Ba4Mg3Ag (P4/mmm)

The starting structure is a calculated one from the Alexandria database (agm005988817).

Our DFT code relaxed the cell in r2SCAN, with our DFT code's soft PAW datasets, plane waves to 500 eV, Gaussian smearing of 0.1 eV. That geometry also served for the hybrid HSE06 (our DFT code). A copy was also relaxed with PBEsol (our DFT code) and the machine-learned potential MACE-MPA-0.

Computing times, on virtual CPUs of a shared Intel Xeon server
Method | k-points | One run
r2SCAN (our DFT code) | 9×9×2 | 87 s on 1 CPU
r2SCAN (VASP) | 9×9×2 | not given
PBEsol (our DFT code) | 9×9×2 | 1.7 min on 1 CPU
HSE06 (our DFT code) | 9×9×2 | 63 s on 8 CPUs
HISS (our DFT code) | 9×9×2 | 64 s on 8 CPUs
MACE-MPA-0 | n/a | under 1 s on 1 CPU
One run is the wall time to compute the 8-atom cell from scratch, at fixed geometry with those k-points, plus any analysis of its bands, orbitals and charges, which differs between methods.

HSE06 tends to make a metal's bands too wide and its moments too large, so a GGA is often nearer to measurement. The density of states is a broadened average over interpolated bands, and can be 20% or more from the value at the Fermi level itself.

The crystal is tetragonal (P4/mmm). Its primitive cell in POSCAR format:
Ba4Mg3Ag
1.0
4.2946 0 0
0 4.2946 0
0 0 17.2713
Mg Ag Ba
3 1 4
Direct
0.5 0.5 0
0.5 0.5 0.2564
0.5 0.5 0.7436
0.5 0.5 0.5
0 0 0.1285
0 0 0.8715
0 0 0.3873
0 0 0.6127

Property | r2SCAN | HSE06 | PBEsol | MACE-MPA-0
Formation energy (eV/atom) | −0.089 | n/a | −0.095 | −0.093
Volume per atom (Å³) | 39.82 | n/a | 37.30 | 39.40
Bulk modulus (GPa) | n/a | n/a | 20 | 18
Density of states at E_F (states/eV per atom) | 0.93 | 0.83 | 0.98 | n/a
Shear modulus (GPa) | n/a | n/a | 12 | 12
Debye temperature from elasticity (K) | n/a | n/a | 168 | 170
Highest phonon at Γ (cm⁻¹) | n/a | n/a | 160 | 150

It has no band gap in r2SCAN. It has none in HSE06 or HISS either.

At 0 K, PBEsol finds no imaginary vibration at the zone centre.